Relaxed structures: Li2CdPd

In Li2CdPd, a fraction x of the Pd atoms was replaced by Sn. Every composition used one cell of 16 atoms with 4 of these sites, and the atoms and the lattice relaxed.

Li2CdPd (Fm-3m), relaxed in PBEsol (GPAW):
{"group": "Fm-3m", "cell": {"a": 6.165}, "sites": [["Cd", "4a", 0, 0, 0], ["Li", "8c", 0.25, 0.25, 0.25], ["Pd", "4b", 0, 0, 0.5]]}

Li4Cd2SnPd (P4/mmm), relaxed in PBEsol (GPAW):
{"group": "P4/mmm", "cell": {"a": 4.491, "c": 6.447}, "sites": [["Cd", "1a", 0, 0, 0], ["Cd", "1d", 0.5, 0.5, 0.5], ["Li", "4i", 0, 0.5, 0.2336], ["Pd", "1c", 0.5, 0.5, 0], ["Sn", "1b", 0, 0, 0.5]]}

Li4Cd2SnPd (P4/mmm), relaxed in PBE (VASP):
{"group": "P4/mmm", "cell": {"a": 4.586, "c": 6.522}, "sites": [["Cd", "1a", 0, 0, 0], ["Cd", "1d", 0.5, 0.5, 0.5], ["Li", "4i", 0, 0.5, 0.2328], ["Pd", "1c", 0.5, 0.5, 0], ["Sn", "1b", 0, 0, 0.5]]}

Li8Cd4Sn3Pd (Pm-3m), relaxed in PBEsol (GPAW):
{"group": "Pm-3m", "cell": {"a": 6.497}, "sites": [["Cd", "1b", 0.5, 0.5, 0.5], ["Cd", "3d", 0, 0, 0.5], ["Li", "8g", 0.2403, 0.2403, 0.2403], ["Pd", "1a", 0, 0, 0], ["Sn", "3c", 0, 0.5, 0.5]]}

Li2CdSn (Fm-3m), relaxed in PBE (VASP):
{"group": "Fm-3m", "cell": {"a": 6.741}, "sites": [["Cd", "4a", 0, 0, 0], ["Li", "8c", 0.25, 0.25, 0.25], ["Sn", "4b", 0, 0, 0.5]]}
